RbMo2NiO7 (P2/c)

The starting structure is that of KCrV2O7 (P2/c), with Cr replaced by Ni, K replaced by Rb, and V replaced by Mo.

VASP relaxed the atoms and the lattice in PBE+U, with PBE PAW potentials (O, Ni_pv, Rb_sv, Mo_pv), a 520 eV cutoff, Gaussian smearing of 0.05 eV, U = 6.2 eV on Ni d, U = 4.38 eV on Mo d and 3×5×3 k-points along the computed cell's own vectors. r2SCAN was run once at that geometry, with no U, from the same starting spins. The spins are collinear and spin–orbit coupling is left out, so no moment has an orbital part. An atom's moment is the part within a sphere round it, so the atoms' moments needn't add up to the cell's. In a test, such moments on V to Ni lay typically 0.2 to 0.4 μB from measured ordered moments. In a test, a search of spin orders like the one below ended with antiparallel spins for three in four known antiferromagnets, and with parallel ones for seven in eight ferromagnets.

Computing times, on virtual CPUs of a shared Intel Xeon server
Method | k-points | Work | Runs | Total CPU time
PBE+U (VASP) | 3×5×3 | 1 cell of 22 atoms, relaxed | 10 | 8.1 h
r2SCAN (VASP) | 3×5×3 | 1 cell of 22 atoms, fixed geometry | 1 | 95 min
A total includes any relaxation, mostly from another method's geometry, and further runs for band edges, spin states, other properties or references, whose cells and meshes can differ.

In a metal, r2SCAN tends to overstate moments. The PBE+U formation energy is against the pure elements, each relaxed by the same method but with no U on Ni or Mo. It includes the fitted corrections of Wang et al. (2021) that the Materials Project uses: −0.687 eV for each O, −2.541 eV for each Ni and −3.202 eV for each Mo. In a test on known compounds, such values lay typically 0.05 eV per atom from measured enthalpies, and over 0.18 in one case of ten. It doesn't show whether the crystal is stable against other compounds.

The crystal is monoclinic, P2/c (No. 13), with a = 8.639 Å, b = 5.112 Å, c = 7.260 Å, β = 101.5°. These and the sites are of the conventional cell, and the computed one has 22 atoms.

Element | Site | Position | Spin moment in PBE+U (μB) | Spin moment in r2SCAN (μB)
O | 4g | 0.2023, 0.6833, 0.4767 | −0.01 | 0.08
O | 4g | 0.3539, 0.1409, 0.3870 | −0.03 | −0.01
O | 4g | 0.1155, 0.1543, 0.6167 | 0.01 | 0.04
O | 2e | 0, 0.2703, 1/4 | 0.01 | 0.08
Ni | 2c | 0, 1/2, 0 | 1.78 | 1.68
Rb | 2f | 1/2, 0.5970, 1/4 | 0.00 | 0.00
Mo | 4g | 0.1708, 0.0094, 0.3791 | 0.62 | 0.45

Net spin moment of the 22-atom cell: PBE+U gives 6.00 μB, r2SCAN gives 5.99 μB
Formation energy: PBE+U gives −1.915 eV/atom
Volume: PBE+U gives 14.28 Å³ per atom

In PBE+U the state given has parallel spins, and no gap or one of under 0.1 eV. Its spins started with sizes of 3 μB on Ni and 1 μB on Mo. The crystal was first relaxed from a start with parallel spins, and two other patterns of signs were then tried at that geometry. The first state is the one given. The nearest other had antiparallel spins that cancel, and lay 22 meV per atom of Mo or Ni above it. An order that wasn't tried may lie lower. The relaxation kept the symmetry of the atoms and their starting spins. Any distortions of under 0.02 Å were then averaged out.